Relaxed structures: Ge3N4

One point defect at a time was put into Ge3N4: N vacancy; H interstitial. The perfect cell has 28 atoms. Its lattice was held, and the atoms relaxed.

A neutral N vacancy in Ge3N4 (I-43d), 28-atom cell, spin-polarized, relaxed in PBE (GPAW):
{"group": "R3", "cell": {"a": 9.754, "c": 11.946}, "sites": [["Ge", "9b", 0.0386, 0.8404, 0.2098], ["Ge", "9b", 0.0407, 0.2096, 0.4583], ["Ge", "9b", 0.0408, 0.832, 0.7075], ["Ge", "9b", 0.042, 0.2088, 0.9589], ["N", "3a", 0, 0, 0.4629], ["N", "3a", 0, 0, 0.7211], ["N", "3a", 0, 0, 0.9819], ["N", "9b", 0.0174, 0.4819, 0.2588], ["N", "9b", 0.018, 0.5335, 0.0083], ["N", "9b", 0.0186, 0.4857, 0.7591], ["N", "9b", 0.0201, 0.5392, 0.5093]]}
